Relaxed structures: CsGeCl3

Biaxial strain was applied to CsGeCl3 in the (0001) plane. Positive strain is tensile. Indices refer to the conventional cell of the ordered crystal (R3m). The atoms and the rest of the lattice relaxed, so that the only stress is the imposed one.

CsGeCl3 (R3m), -1.5% biaxial strain in the (0001) plane, relaxed in PBE (VASP):
{"group": "R3m", "cell": {"a": 7.624, "c": 9.894}, "sites": [["Cl", "9b", 0.1783, 0.3566, 0.3119], ["Cs", "3a", 0, 0, 0.0034], ["Ge", "3a", 0, 0, 0.5168]]}

CsGeCl3 (R3m), -0.75% biaxial strain in the (0001) plane, relaxed in PBE (VASP):
{"group": "R3m", "cell": {"a": 7.682, "c": 9.8}, "sites": [["Cl", "9b", 0.1794, 0.3589, 0.3128], ["Cs", "3a", 0, 0, 0.0009], ["Ge", "3a", 0, 0, 0.5166]]}

CsGeCl3 (R3m), +0.75% biaxial strain in the (0001) plane, relaxed in PBE (VASP):
{"group": "R3m", "cell": {"a": 7.798, "c": 9.653}, "sites": [["Cl", "9b", 0.1817, 0.3634, 0.3137], ["Cs", "3a", 0, 0, 0.999], ["Ge", "3a", 0, 0, 0.5158]]}

CsGeCl3 (R3m), +1.5% biaxial strain in the (0001) plane, relaxed in PBE (VASP):
{"group": "R3m", "cell": {"a": 7.856, "c": 9.583}, "sites": [["Cl", "9b", 0.0324, 0.5162, 0.0192], ["Cs", "3a", 0, 0, 0.0018], ["Ge", "3a", 0, 0, 0.4846]]}

CsGeCl3 (R3m), +1.5% biaxial strain in the (0001) plane, other dimensions held, relaxed in PBE (VASP):
{"group": "R3m", "cell": {"a": 7.856, "c": 9.723}, "sites": [["Cl", "9b", 0.1829, 0.3658, 0.3134], ["Cs", "3a", 0, 0, 0.9989], ["Ge", "3a", 0, 0, 0.517]]}
